Relaxed structures: Ge2SeTe

Films of Ge2SeTe with (11-20) faces were cut to different thicknesses. Each has the bulk's composition, and bare surfaces. The in-plane lattice was held at the bulk's, and all atoms relaxed.

Ge2SeTe (R3m), relaxed in HSE06 (VASP):
{"group": "R3m", "cell": {"a": 4.054, "c": 21.289}, "sites": [["Ge", "3a", 0, 0, 0.0082], ["Ge", "3a", 0, 0, 0.4991], ["Se", "3a", 0, 0, 0.7345], ["Te", "3a", 0, 0, 0.2372]]}

Ge2SeTe (R3m), relaxed in PBEsol (GPAW):
{"group": "R3m", "cell": {"a": 4.04, "c": 20.213}, "sites": [["Ge", "3a", 0, 0, 0.5048], ["Ge", "3a", 0, 0, 0.9943], ["Se", "3a", 0, 0, 0.2618], ["Te", "3a", 0, 0, 0.7602]]}

Ge2SeTe (R3m), relaxed in SCAN (VASP):
{"group": "R3m", "cell": {"a": 4.067, "c": 20.694}, "sites": [["Ge", "3a", 0, 0, 0.5027], ["Ge", "3a", 0, 0, 0.9938], ["Se", "3a", 0, 0, 0.2635], ["Te", "3a", 0, 0, 0.761]]}

The (11-20) surface of Ge2SeTe (R3m), 4.1 Å film, relaxed in HSE06 (VASP):
8
Lattice="7.4628 0.0574 0 -2.2544 6.6516 0 0 0 15.0455" pbc="T T F"
Te 1.537 1.689 6.517
Ge 3.787 0.102 6.68
Ge 6.24 3.516 6.767
Se 4.134 4.957 6.827
Se 5.261 1.631 8.218
Ge 7.367 0.19 8.279
Ge 2.659 3.428 8.365
Te 0.41 5.015 8.528

The (11-20) surface of Ge2SeTe (R3m), 4.1 Å film, relaxed in PBEsol (GPAW):
8
Lattice="7.1353 -0.0443 0 -2.2459 6.6266 0 0 0 15.0455" pbc="T T F"
Te 1.373 1.663 6.404
Se 3.819 4.919 6.633
Ge 3.694 0.039 6.804
Ge -1.149 3.388 6.838
Ge -0.026 0.075 8.208
Ge 2.571 3.352 8.241
Se 4.942 1.606 8.413
Te 0.25 4.977 8.642

The (11-20) surface of Ge2SeTe (R3m), 4.1 Å film, relaxed in r2SCAN (VASP):
8
Lattice="7.5668 0.0893 0 -2.2574 6.6606 0 0 0 15.0455" pbc="T T F"
Te 1.588 1.703 6.54
Ge 3.818 0.115 6.646
Ge 6.324 3.569 6.753
Se 4.229 4.973 6.89
Se 5.358 1.643 8.155
Ge 7.453 0.238 8.292
Ge 2.69 3.445 8.399
Te 0.46 5.033 8.505

The (11-20) surface of Ge2SeTe (R3m), 6.1 Å film, relaxed in HSE06 (VASP):
12
Lattice="7.4628 0.0574 0 -2.2544 6.6516 0 0 0 17.091" pbc="T T F"
Te 1.633 1.708 6.485
Ge 3.701 0.245 6.698
Ge 6.055 3.528 6.706
Se 4.286 5.028 6.682
Se 5.107 1.631 8.545
Ge 2.765 3.275 8.545
Te 0.302 4.929 8.545
Ge -2.148 6.534 8.545
Ge 3.701 0.245 10.393
Ge 6.055 3.528 10.385
Se 4.286 5.028 10.409
Te 1.633 1.708 10.606

The (11-20) surface of Ge2SeTe (R3m), 6.1 Å film, relaxed in PBEsol (GPAW):
12
Lattice="7.1353 -0.0443 0 -2.2459 6.6266 0 0 0 17.091" pbc="T T F"
Te 1.46 1.624 6.496
Ge 3.575 0.189 6.668
Ge 5.777 3.392 6.698
Se 3.935 4.866 6.702
Se 4.928 1.594 8.545
Ge 2.661 3.29 8.545
Te 0.266 4.936 8.545
Ge -2.113 6.607 8.545
Ge 3.575 0.189 10.423
Ge 5.777 3.392 10.393
Se 3.935 4.866 10.389
Te 1.46 1.624 10.595

The (11-20) surface of Ge2SeTe (R3m), 6.1 Å film, relaxed in r2SCAN (VASP):
12
Lattice="7.5668 0.0893 0 -2.2574 6.6606 0 0 0 17.091" pbc="T T F"
Te 1.704 1.731 6.474
Ge 3.762 0.249 6.705
Ge 6.156 3.559 6.712
Se 4.404 5.08 6.673
Se 5.174 1.622 8.545
Ge 2.74 3.307 8.545
Te 0.304 4.934 8.545
Ge -2.215 6.55 8.545
Ge 3.762 0.249 10.386
Ge 6.156 3.559 10.379
Se 4.404 5.08 10.418
Te 1.704 1.731 10.617

The (11-20) surface of Ge2SeTe (R3m), 8.2 Å film, relaxed in HSE06 (VASP):
16
Lattice="7.4628 0.0574 0 -2.2544 6.6516 0 0 0 19.1364" pbc="T T F"
Te 1.537 1.677 6.401
Ge 3.804 0.163 6.652
Ge 6.17 3.501 6.702
Se 4.167 4.985 6.656
Ge 7.41 0.155 8.172
Se 5.248 1.653 8.276
Ge 2.666 3.39 8.258
Te 0.395 5.004 8.441
Te 1.522 1.678 10.695
Ge 3.793 0.064 10.878
Se 4.121 4.979 10.861
Ge 6.283 3.481 10.964
Ge 7.297 0.175 12.435
Se 5.294 1.659 12.48
Ge 2.677 3.489 12.485
Te 0.41 5.003 12.736

The (11-20) surface of Ge2SeTe (R3m), 8.2 Å film, relaxed in PBEsol (GPAW):
16
Lattice="7.1353 -0.0443 0 -2.2459 6.6266 0 0 0 19.1364" pbc="T T F"
Te 1.399 1.647 6.383
Se 3.857 4.902 6.581
Ge 3.689 0.122 6.794
Ge 5.889 3.33 6.801
Ge -0.002 0.058 8.205
Ge 2.578 3.348 8.237
Se 4.95 1.611 8.508
Te 0.249 4.957 8.56
Te 1.372 1.644 10.576
Se 3.827 4.925 10.629
Ge 3.701 0.035 10.9
Ge -1.125 3.371 10.932
Ge 7.012 0.017 12.335
Ge 2.566 3.435 12.343
Se 4.98 1.588 12.556
Te 0.276 4.96 12.753

The (11-20) surface of Ge2SeTe (R3m), 8.2 Å film, relaxed in r2SCAN (VASP):
16
Lattice="7.5668 0.0893 0 -2.2574 6.6606 0 0 0 19.1364" pbc="T T F"
Te 1.586 1.691 6.407
Ge 3.849 0.178 6.63
Ge 6.26 3.547 6.696
Se 4.271 5.015 6.695
Ge 7.497 0.199 8.169
Se 5.34 1.669 8.235
Ge 2.679 3.392 8.287
Te 0.439 5.029 8.43
Te 1.568 1.698 10.706
Ge 3.808 0.062 10.85
Se 4.211 4.999 10.901
Ge 6.368 3.529 10.967
Ge 7.388 0.217 12.44
Se 5.4 1.685 12.442
Ge 2.72 3.508 12.506
Te 0.457 5.021 12.729

The (11-20) surface of Ge2SeTe (R3m), 8.2 Å film, relaxed in SCAN (VASP):
16
Lattice="7.2848 -0.0102 0 -2.261 6.6711 0 0 0 19.1364" pbc="T T F"
Te 1.461 1.667 6.355
Se 4.003 4.94 6.607
Ge 3.723 0.143 6.722
Ge 6.012 3.417 6.756
Ge -0.003 0.088 8.171
Ge 2.602 3.376 8.236
Se 5.081 1.619 8.397
Te 0.301 5.002 8.514
Te 1.431 1.666 10.622
Se 3.95 4.955 10.739
Ge 3.732 0.04 10.901
Ge -1.134 3.424 10.966
Ge 7.143 0.081 12.38
Ge 2.593 3.478 12.414
Se 5.134 1.604 12.529
Te 0.33 5.003 12.781
